PbSiGe2 (P3m1)

This crystal was derived from SnSiGe2 (P3m1; itself made from Si by substitution) by replacing Sn by Pb.

PBEsol: plane-wave DFT (our DFT code), gave the structure
PET-OMAD-S: machine-learned potential, relaxed for itself
RPBE: plane-wave DFT (VASP), relaxed for itself

Computing times, on virtual CPUs of a shared Intel Xeon (Granite Rapids) server
Method | k-points | One run
PBEsol (our DFT code) | 11×11×6 | 77 s on 1 CPU
RPBE (VASP) | 11×11×6 | not given
r2SCAN (VASP) | 11×11×6 | not given
PET-OMAD-S | n/a | under 1 s on 1 CPU
One run is the wall time to compute the 4-atom cell from scratch, at fixed geometry with those k-points, plus any analysis of its bands, orbitals and charges, which differs between methods.

The density of states is a broadened average over interpolated bands, and can be 20% or more from the value at the Fermi level itself. The Fermi velocity is from interpolated bands, which at times puts it 10 to 20% too low.

The crystal is trigonal (P3m1). Its primitive cell in POSCAR format:
PbSiGe2
1.0
4.1703 0 0
-2.0851 3.6116 0
0 0 6.9213
Si Ge Pb
1 2 1
Direct
0 0 0.5846
0.6667 0.3333 0.0443
0 0 0.9333
0.6667 0.3333 0.4378

Property | PBEsol | PET-OMAD-S | RPBE
Formation energy (eV/atom) | 0.270 | 0.253 | 0.271
Volume per atom (Å³) | 26.06 | 26.13 | 28.47
Bulk modulus (GPa) | n/a | 53 | n/a
Density of states at E_F (states/eV per atom) | 0.15 | n/a | 0.16
Highest phonon at Γ (cm⁻¹) | 347 | 345 | 327
Mean Fermi velocity (10⁵ m/s) | n/a | n/a | 3.4

It has no band gap in PBEsol.

At 0 K, PBEsol finds no imaginary vibration at the zone centre. In PBEsol it is unstable against its elements.